Relaxed structures: GeSe

Biaxial strain was applied to a sheet of GeSe in its plane. Positive strain is tensile. Only the atoms relaxed in the strained cells.

A sheet of GeSe, -3% biaxial strain in its plane, relaxed in PBE (GPAW):
4
Lattice="3.8593 0 0 0 4.1152 0 0 0 15.7573" pbc="T T F"
Se 0.965 1.941 6.532
Ge 2.894 3.746 6.69
Ge 0.965 1.688 9.067
Se 2.894 3.998 9.225

A sheet of GeSe, -1.5% biaxial strain in its plane, relaxed in PBE (GPAW):
4
Lattice="3.9189 0 0 0 4.1789 0 0 0 15.7573" pbc="T T F"
Se 0.98 1.993 6.551
Ge 2.939 3.781 6.681
Ge 0.98 1.692 9.076
Se 2.939 4.082 9.206

A sheet of GeSe, +1.5% biaxial strain in its plane, relaxed in PBE (GPAW):
4
Lattice="4.0383 0 0 0 4.3062 0 0 0 15.7573" pbc="T T F"
Se 1.01 2.097 6.589
Ge 3.029 3.853 6.665
Ge 1.01 1.7 9.092
Se 3.029 4.25 9.168

A sheet of GeSe, +3% biaxial strain in its plane, relaxed in PBE (GPAW):
4
Lattice="4.098 0 0 0 4.3698 0 0 0 15.7573" pbc="T T F"
Se 1.024 2.15 6.608
Ge 3.073 3.888 6.658
Ge 1.024 1.703 9.099
Se 3.073 4.335 9.149
